Na2NiSi2O6 (Fdd2)

The starting structure is that of Na2ZnSi2O6 (Fdd2), with Zn replaced by Ni.

VASP relaxed the atoms and the lattice in PBE+U, with PBE PAW potentials (O, Na_pv, Si, Ni_pv), a 520 eV cutoff, Gaussian smearing of 0.05 eV, U = 6.2 eV on Ni d and 5×5×5 k-points along the computed cell's own vectors. r2SCAN was run once at that geometry, with no U, from the same starting spins. The spins are collinear and spin–orbit coupling is left out, so no moment has an orbital part. An atom's moment is the part within a sphere round it, so the atoms' moments needn't add up to the cell's. In a test, such moments on V to Ni lay typically 0.2 to 0.4 μB from measured ordered moments. In a test, a search of spin orders like the one below ended with antiparallel spins for three in four known antiferromagnets, and with parallel ones for seven in eight ferromagnets.

Computing times, on virtual CPUs of a shared server
Method | k-points | Work | Runs | Total CPU time
PBE+U (VASP) | 5×5×5 | 1 cell of 22 atoms, relaxed | 3 | 1.9 h
r2SCAN (VASP) | 5×5×5 | 1 cell of 22 atoms, fixed geometry | 1 | 63 min
A total includes any relaxation, mostly from another method's geometry, and further runs for band edges, spin states, other properties or references, whose cells and meshes can differ.

The PBE+U formation energy is against the pure elements, each relaxed by the same method but with no U on Ni. It includes the fitted corrections of Wang et al. (2021) that the Materials Project uses: −0.687 eV for each O and −2.541 eV for each Ni. In a test on known compounds, such values lay typically 0.05 eV per atom from measured enthalpies, and over 0.18 in one case of ten. It doesn't show whether the crystal is stable against other compounds.

The crystal is orthorhombic, Fdd2 (No. 43), with a = 7.174 Å, b = 22.194 Å, c = 7.310 Å. These and the sites are of the conventional cell, and the computed one has 22 atoms.

Element | Site | Position | Spin moment in PBE+U (μB) | Spin moment in r2SCAN (μB)
O | 16b | 0.0336, 0.2303, 0.1439 | 0.04 | 0.06
O | 16b | 0.1630, 0.1319, 0.3137 | 0.00 | 0.00
O | 16b | 0.0567, 0.0794, 0.6306 | 0.02 | 0.04
Na | 16b | 0.2315, 0.0767, 0.0131 | 0.00 | 0.00
Si | 16b | 0.2233, 0.0838, 0.4805 | 0.00 | 0.00
Ni | 8a | 0, 0, 0.7407 | 1.80 | 1.68

Net spin moment of the 22-atom cell: PBE+U gives 4.00 μB, r2SCAN gives 4.00 μB
Formation energy: PBE+U gives −2.585 eV/atom
Volume: PBE+U gives 13.23 Å³ per atom

In PBE+U the state given has parallel spins, and a gap at the computed k-points. Its spins started with sizes of 3 μB on Ni. The crystal was first relaxed from a start with parallel spins, and one other pattern of signs was then tried at that geometry. The first state is the one given. The other had antiparallel spins that cancel, and lay within 1 meV per atom of Ni of it, above or below. So small a difference leaves the true order open. The relaxation kept the symmetry of the atoms and their starting spins. Any distortions of under 0.02 Å were then averaged out.